Relaxed structures: Li2O

Shear strain was applied to Li2O between [001] and [110]. The strain is the decrease of the right angle between them, in hundredths of a radian. Only the atoms relaxed in the strained cells.

Li2O (Fm-3m), +0.75% shear strain between [001] and [110], relaxed in PBEsol (Quantum ESPRESSO):
{"group": "C2/m", "cell": {"a": 5.592, "b": 3.24, "c": 3.24, "beta": 124.98}, "sites": [["Li", "4i", 0.25, 0.5, 0.2501], ["O", "2a", 0, 0, 0]]}

Li2O (Fm-3m), +0.75% shear strain between [001] and [110], relaxed in PBE (VASP):
{"group": "C2/m", "cell": {"a": 5.644, "b": 3.27, "c": 3.27, "beta": 124.98}, "sites": [["Li", "4i", 0.25, 0.5, 0.2501], ["O", "2a", 0, 0, 0]]}

Li2O (Fm-3m), +0.75% shear strain between [001] and [110], relaxed in WC (SIESTA):
{"group": "C2/m", "cell": {"a": 5.665, "b": 3.282, "c": 3.282, "beta": 124.98}, "sites": [["Li", "4i", 0.25, 0.5, 0.25], ["O", "2a", 0, 0, 0]]}

Li2O (Fm-3m), +1.5% shear strain between [001] and [110], relaxed in PBEsol (Quantum ESPRESSO):
{"group": "C2/m", "cell": {"a": 5.572, "b": 3.24, "c": 3.24, "beta": 124.69}, "sites": [["Li", "4i", 0.2499, 0.5, 0.2501], ["O", "2a", 0, 0, 0]]}

Li2O (Fm-3m), +1.5% shear strain between [001] and [110], relaxed in PBE (VASP):
{"group": "C2/m", "cell": {"a": 5.624, "b": 3.27, "c": 3.27, "beta": 124.69}, "sites": [["Li", "4i", 0.2499, 0.5, 0.2501], ["O", "2a", 0, 0, 0]]}

Li2O (Fm-3m), +1.5% shear strain between [001] and [110], relaxed in WC (SIESTA):
{"group": "C2/m", "cell": {"a": 5.645, "b": 3.282, "c": 3.282, "beta": 124.69}, "sites": [["Li", "4i", 0.25, 0.5, 0.25], ["O", "2a", 0, 0, 0]]}

Li2O (Fm-3m), +2.25% shear strain between [001] and [110], relaxed in PBEsol (Quantum ESPRESSO):
{"group": "C2/m", "cell": {"a": 5.553, "b": 3.24, "c": 3.24, "beta": 124.4}, "sites": [["Li", "4i", 0.2499, 0.5, 0.2502], ["O", "2a", 0, 0, 0]]}

Li2O (Fm-3m), +2.25% shear strain between [001] and [110], relaxed in PBE (VASP):
{"group": "C2/m", "cell": {"a": 5.604, "b": 3.27, "c": 3.27, "beta": 124.4}, "sites": [["Li", "4i", 0.2499, 0.5, 0.2501], ["O", "2a", 0, 0, 0]]}

Li2O (Fm-3m), +2.25% shear strain between [001] and [110], relaxed in WC (SIESTA):
{"group": "C2/m", "cell": {"a": 5.625, "b": 3.282, "c": 3.282, "beta": 124.4}, "sites": [["Li", "4i", 0.2499, 0.5, 0.2501], ["O", "2a", 0, 0, 0]]}
